Relaxed structures: BiTaS4

Sheets with different numbers of (100) layers were taken from layered BiTaS4, stacked as in the bulk. Indices refer to the conventional cell of the ordered crystal (Cm). Each sheet stands free in vacuum, and its atoms and in-plane lattice relaxed.

A sheet of BiTaS4 (Cm), 1 layer, relaxed in PBE+D3(BJ):
6
Lattice="6.545 0 0 0 3.5031 0 0 0 16.2336" pbc="T T F"
S 2.37 0 6.5
S 5.207 1.752 6.516
Ta 3.339 1.752 7.946
Bi 0.019 0 8.291
S 2.53 0 9.593
S 5.08 1.752 9.758

A sheet of BiTaS4 (Cm), 2 layers, relaxed in PBE+D3(BJ) (doubtful: the cells may differ in a second way, such as a distortion that only some of them made, so their differences needn't come from the stated change):
12
Lattice="6.5308 0 0 0 3.4872 0 0 0 22.0407" pbc="T T F"
S 5.072 1.744 6.396
S 2.447 0 6.507
Bi 0.002 0 7.959
Ta 3.305 1.744 8.101
S 2.38 0 9.611
S 5.133 1.744 9.646
S 6.309 0 12.361
S 3.501 1.744 12.394
Ta 4.464 0 13.84
Bi 1.166 1.744 14.13
S 3.637 1.744 15.486
S 6.205 0 15.621

A sheet of BiTaS4 (Cm), 3 layers, relaxed in PBE+D3(BJ) (doubtful: the cells may differ in a second way, such as a distortion that only some of them made, so their differences needn't come from the stated change):
18
Lattice="6.5419 0 0 0 3.4965 0 0 0 27.8478" pbc="T T F"
S 5.088 1.748 6.381
S 2.421 0 6.472
Bi 6.525 0 7.98
Ta 3.299 1.748 8.034
S 2.393 0 9.569
S 5.114 1.748 9.626
S 6.277 0 12.325
S 3.452 1.748 12.342
Ta 4.43 0 13.771
Bi 1.121 1.748 14.101
S 3.613 1.748 15.418
S 6.192 0 15.563
S 4.636 0 18.218
S 0.913 1.748 18.187
Ta 5.606 1.748 19.658
Bi 2.276 0 19.961
S 4.774 0 21.29
S 0.804 1.748 21.446

A sheet of BiTaS4 (Cm), 4 layers, relaxed in PBE+D3(BJ):
24
Lattice="6.5546 0 0 0 3.5065 0 0 0 33.655" pbc="T T F"
S 2.37 0 6.469
S 5.186 1.753 6.467
Ta 3.332 1.753 7.921
Bi 0.008 0 8.216
S 2.505 0 9.55
S 5.099 1.753 9.695
S 6.291 0 12.298
S 3.486 1.753 12.345
Ta 4.45 0 13.785
Bi 1.112 1.753 14.041
S 3.606 1.753 15.401
S 6.213 0 15.535
S 0.859 1.753 18.116
S 4.606 0 18.163
Ta 5.577 1.753 19.606
Bi 2.23 0 19.865
S 4.732 0 21.212
S 0.782 1.753 21.359
S 1.975 0 23.968
S 5.713 1.753 24.002
Ta 0.13 0 25.448
Bi 3.339 1.753 25.728
S 5.847 1.753 27.063
S 1.877 0 27.223
